Relaxed structures: Na2TaNbO6

Films of Na2TaNbO6 with (11-20) faces were cut to different thicknesses. Each has the bulk's composition, and bare surfaces. The in-plane lattice was held at the bulk's, and all atoms relaxed.

The (11-20) surface of Na2TaNbO6 (R-3), 5.5 Å film, relaxed in PBE (GPAW):
20
Lattice="7.8634 -0.0024 0 -0.0529 5.5793 0 0 0 18.2166" pbc="T T F"
O 4.178 4.31 6.727
O 0.26 1.19 6.783
Na 6.042 0.157 7.041
Na 2.048 5.405 7.031
O 5.933 2.446 7.833
O 1.982 3.155 7.83
Nb 4.116 3.077 8.015
Ta 0.179 2.495 8.059
O 3.6 1.108 8.468
O 7.501 4.442 8.549
O 0.305 1.68 9.748
O 4.215 3.923 9.668
Ta 3.727 0.293 10.157
Nb 7.6 5.289 10.202
O 5.835 0.34 10.384
O 1.87 5.213 10.387
Na 5.726 2.629 11.176
Na 1.804 2.962 11.185
O 3.646 1.598 11.434
O 7.538 4.055 11.49
